Orthorhombic Co2Cu4AgAl from first principles

Co2Cu4AgAl was modelled from Co2Cu5Al (Pmm2; itself made from Cu by substitution) by replacing 20% of the Cu by Ag in an ordered pattern.

We optimised the atoms and lattice with plane-wave r2SCAN in VASP, keeping the symmetry. We then ran BEEF-vdW (VASP) on the result. For comparison we relaxed it with PBEsol (GPAW) and the machine-learned potential MACE-MPA-0.

Computing times, on virtual CPUs of a shared Intel Xeon server
Method | k-points | One run
r2SCAN (VASP) | 15×11×4 | not given
PBEsol (GPAW) | 15×11×4 | 6.8 min on 8 CPUs
BEEF-vdW (VASP) | 15×11×4 | not given
MACE-MPA-0 | n/a | under 1 s on 1 CPU
One run is the wall time to compute the 8-atom cell from scratch, at fixed geometry with those k-points, plus any analysis of its bands, orbitals and charges, which differs between methods.

r2SCAN tends to overstate a metal's moments. BEEF-vdW is a GGA with nonlocal correlation for dispersion forces, fitted with surface chemistry in mind. The density of states is a broadened average over interpolated bands, and can be 20% or more from the value at the Fermi level itself. The spins were started parallel, and another order may lie lower.

The crystal is orthorhombic (Pmm2). Its primitive cell in fractional coordinates:
a, b, c = 2.674, 3.51, 10.66 Å; α, β, γ = 90°, 90°, 90°
Al 0.5 0.5 0.3839
Co 0 0 0.5019
Co 0.5 0.5 0.1405
Ag 0 0 0.9971
Cu 0.5 0.5 0.8567
Cu 0 0 0.7393
Cu 0.5 0.5 0.6231
Cu 0 0 0.2576

At 0 K, MACE-MPA-0 finds it unstable, with imaginary vibration in a supercell of 64 atoms (down to 86i cm⁻¹). In r2SCAN it is unstable against its elements.

Property | r2SCAN | PBEsol | MACE-MPA-0 | BEEF-vdW
Formation energy (eV/atom) | 0.060 | 0.063 | 0.062 | n/a
Spin moment per atom (μB) | 0.39 | 0.21 | n/a | 0.25
Volume per atom (Å³) | 12.51 | 12.08 | 12.61 | n/a
Bulk modulus (GPa) | n/a | n/a | 130 | n/a
Density of states within 0.4 eV of E_F (states/eV per atom) | 0.40 | 0.80 | n/a | 0.77

It has no band gap in r2SCAN, and the states at the Fermi level are mainly Co d and Cu d.